Relaxed structures: CoAg

One point defect at a time was put into CoAg: Co vacancy; Co-on-Ag antisite. The perfect cell has 32 atoms. Its lattice was held, and the atoms relaxed.

A neutral Co vacancy in CoAg (R-3m), 32-atom cell, spin-polarized, relaxed in PBEsol:
{"group": "R-3m", "cell": {"a": 10.687, "c": 13.34}, "sites": [["Ag", "3b", 0, 0, 0.5], ["Ag", "9d", 0, 0.5, 0.5], ["Ag", "18g", 0, 0.2486, 0.5], ["Ag", "18h", 0.0832, 0.1665, 0.1555], ["Co", "9e", 0, 0.5, 0], ["Co", "18f", 0, 0.2688, 0], ["Co", "18h", 0.0794, 0.1588, 0.6707]]}

A neutral Co-on-Ag antisite in CoAg (R-3m), 32-atom cell, spin-polarized, relaxed in PBEsol:
{"group": "R-3m", "cell": {"a": 10.687, "c": 13.34}, "sites": [["Ag", "9d", 0, 0.5, 0.5], ["Ag", "18g", 0, 0.2475, 0.5], ["Ag", "18h", 0.0835, 0.167, 0.1688], ["Co", "3a", 0, 0, 0], ["Co", "3b", 0, 0, 0.5], ["Co", "9e", 0, 0.5, 0], ["Co", "18f", 0, 0.2468, 0], ["Co", "18h", 0.0775, 0.155, 0.66]]}
